Relaxed structures: Fe5Co4Pd

Biaxial strain was applied to Fe5Co4Pd in the (001) plane. Positive strain is tensile. Indices refer to the conventional cell of the ordered crystal (P4/mmm). The atoms and the rest of the lattice relaxed, so that the only stress is the imposed one.

Fe5Co4Pd (P4/mmm), -2% biaxial strain in the (001) plane, spin-polarized, relaxed in PBE (VASP):
{"group": "P4/mmm", "cell": {"a": 2.741, "c": 15.714}, "sites": [["Co", "2h", 0.5, 0.5, 0.0948], ["Co", "2h", 0.5, 0.5, 0.2822], ["Fe", "1a", 0, 0, 0], ["Fe", "2g", 0, 0, 0.1897], ["Fe", "2g", 0, 0, 0.3812], ["Pd", "1d", 0.5, 0.5, 0.5]]}

Fe5Co4Pd (P4/mmm), -1% biaxial strain in the (001) plane, spin-polarized, relaxed in PBE (VASP):
{"group": "P4/mmm", "cell": {"a": 2.769, "c": 15.504}, "sites": [["Co", "2h", 0.5, 0.5, 0.0947], ["Co", "2h", 0.5, 0.5, 0.2824], ["Fe", "1a", 0, 0, 0], ["Fe", "2g", 0, 0, 0.1896], ["Fe", "2g", 0, 0, 0.381], ["Pd", "1d", 0.5, 0.5, 0.5]]}

Fe5Co4Pd (P4/mmm), +1% biaxial strain in the (001) plane, spin-polarized, relaxed in PBE (VASP):
{"group": "P4/mmm", "cell": {"a": 2.825, "c": 15.084}, "sites": [["Co", "2h", 0.5, 0.5, 0.0946], ["Co", "2h", 0.5, 0.5, 0.2837], ["Fe", "1a", 0, 0, 0], ["Fe", "2g", 0, 0, 0.1898], ["Fe", "2g", 0, 0, 0.3808], ["Pd", "1d", 0.5, 0.5, 0.5]]}

Fe5Co4Pd (P4/mmm), +2% biaxial strain in the (001) plane, spin-polarized, relaxed in PBE (VASP):
{"group": "P4/mmm", "cell": {"a": 2.853, "c": 14.879}, "sites": [["Co", "2h", 0.5, 0.5, 0.0949], ["Co", "2h", 0.5, 0.5, 0.285], ["Fe", "1a", 0, 0, 0], ["Fe", "2g", 0, 0, 0.1902], ["Fe", "2g", 0, 0, 0.381], ["Pd", "1d", 0.5, 0.5, 0.5]]}

Fe5Co4Pd (P4/mmm), +2% biaxial strain in the (001) plane, other dimensions held, spin-polarized, relaxed in PBE (VASP):
{"group": "P4/mmm", "cell": {"a": 2.853, "c": 15.294}, "sites": [["Co", "2h", 0.5, 0.5, 0.0944], ["Co", "2h", 0.5, 0.5, 0.2831], ["Fe", "1a", 0, 0, 0], ["Fe", "2g", 0, 0, 0.1895], ["Fe", "2g", 0, 0, 0.3803], ["Pd", "1d", 0.5, 0.5, 0.5]]}
